Relaxed structures: HfTa3Se5O3

In HfTa3Se5O3, every Ta atom was replaced by Ti or Nb. Each began in the structure of HfTa3Se5O3, and the atoms and the lattice relaxed within its symmetry.

HfTi3Se5O3 (Pmm2), held on the lattice of HfTa3Se5O3, relaxed in PBEsol:
{"group": "Pmm2", "cell": {"a": 3.334, "b": 8.92, "c": 7.77}, "sites": [["Hf", "1d", 0.5, 0.5, 0.0422], ["O", "1a", 0, 0, 0.3954], ["O", "1a", 0, 0, 0.7023], ["O", "1b", 0, 0.5, 0.1922], ["Se", "1b", 0, 0.5, 0.7849], ["Se", "2h", 0.5, 0.1936, 0.0224], ["Se", "2h", 0.5, 0.292, 0.4737], ["Ti", "1a", 0, 0, 0.9304], ["Ti", "1b", 0, 0.5, 0.4529], ["Ti", "1c", 0.5, 0, 0.5075]]}
